Relaxed structures: BiAlO3

In BiAlO3, a fraction x of the Bi atoms was replaced by La. Every composition used one cell of 10 atoms with 2 of these sites, and the atoms and the lattice relaxed.

BiAlO3 (P4mm), relaxed in OFR2 (VASP):
{"group": "P4mm", "cell": {"a": 3.622, "c": 4.471}, "sites": [["Al", "1b", 0.5, 0.5, 0.4544], ["Bi", "1a", 0, 0, 0.0132], ["O", "1b", 0.5, 0.5, 0.8522], ["O", "2c", 0, 0.5, 0.3403]]}

LaBiAl2O6 (I4mm), unstable to distortion according to a learned potential, relaxed in PBEsol (our DFT code):
{"group": "I4mm", "cell": {"a": 5.325, "c": 7.651}, "sites": [["Al", "4b", 0, 0.5, 0.2023], ["Bi", "2a", 0, 0, 0.4918], ["La", "2a", 0, 0, 0.9585], ["O", "4b", 0, 0.5, 0.446], ["O", "8c", 0.2434, 0.2434, 0.6884]]}

LaBiAl2O6 (I4mm), unstable to distortion according to a learned potential, relaxed in r2SCAN+D3(BJ)-ATM (our DFT code):
{"group": "I4mm", "cell": {"a": 5.326, "c": 7.669}, "sites": [["Al", "4b", 0, 0.5, 0.2026], ["Bi", "2a", 0, 0, 0.4943], ["La", "2a", 0, 0, 0.9588], ["O", "4b", 0, 0.5, 0.4454], ["O", "8c", 0.2427, 0.2427, 0.6878]]}

LaBiAl2O6 (I4mm), unstable to distortion according to a learned potential, relaxed in OFR2 (VASP):
{"group": "I4mm", "cell": {"a": 5.326, "c": 7.662}, "sites": [["Al", "4b", 0, 0.5, 0.2026], ["Bi", "2a", 0, 0, 0.4928], ["La", "2a", 0, 0, 0.9591], ["O", "4b", 0, 0.5, 0.4458], ["O", "8c", 0.2432, 0.2432, 0.6879]]}

LaAlO3 (Pm-3m), relaxed in r2SCAN+D3(BJ)-ATM (our DFT code):
{"group": "Pm-3m", "cell": {"a": 3.779}, "sites": [["Al", "1b", 0.5, 0.5, 0.5], ["La", "1a", 0, 0, 0], ["O", "3c", 0, 0.5, 0.5]]}

LaAlO3 (Pm-3m), relaxed in OFR2 (VASP):
{"group": "Pm-3m", "cell": {"a": 3.773}, "sites": [["Al", "1b", 0.5, 0.5, 0.5], ["La", "1a", 0, 0, 0], ["O", "3c", 0, 0.5, 0.5]]}
